Relaxed structures: MgCdTe2

In MgCdTe2, one Mg atom in 8 was replaced by Li, Ag or Bi. All runs used one cell of 32 atoms, in which the atoms and the lattice relaxed.

Li substituting for Mg in MgCdTe2 (P-4m2), 1 in 8, relaxed in PBEsol (VASP):
{"group": "I-42m", "cell": {"a": 12.916, "c": 12.863}, "sites": [["Cd", "16j", 0.003, 0.2481, 0.2478], ["Li", "2a", 0, 0, 0], ["Mg", "2b", 0, 0, 0.5], ["Mg", "4c", 0, 0.5, 0], ["Mg", "8i", 0.249, 0.249, 0.0025], ["Te", "8i", 0.1221, 0.1221, 0.1193], ["Te", "8i", 0.1248, 0.1248, 0.6246], ["Te", "16j", 0.125, 0.3744, 0.8765]]}

Ag substituting for Mg in MgCdTe2 (P-4m2), 1 in 8, relaxed in PBEsol (VASP):
{"group": "I-42m", "cell": {"a": 12.931, "c": 12.863}, "sites": [["Ag", "2a", 0, 0, 0], ["Cd", "16j", 0.0018, 0.2487, 0.2487], ["Mg", "2b", 0, 0, 0.5], ["Mg", "4c", 0, 0.5, 0], ["Mg", "8i", 0.2494, 0.2494, 0.0011], ["Te", "8i", 0.123, 0.123, 0.1207], ["Te", "8i", 0.1249, 0.1249, 0.6241], ["Te", "16j", 0.1248, 0.3744, 0.8766]]}

Bi substituting for Mg in MgCdTe2 (P-4m2), 1 in 8, spin-polarized, relaxed in PBEsol (VASP):
{"group": "I-42m", "cell": {"a": 12.963, "c": 13.181}, "sites": [["Bi", "2a", 0, 0, 0], ["Cd", "16j", 0.0016, 0.2548, 0.7412], ["Mg", "2b", 0, 0, 0.5], ["Mg", "4c", 0, 0.5, 0], ["Mg", "8i", 0.2479, 0.2479, 0.9998], ["Te", "8i", 0.1263, 0.1263, 0.6196], ["Te", "8i", 0.1326, 0.1326, 0.1406], ["Te", "16j", 0.1209, 0.3719, 0.8788]]}
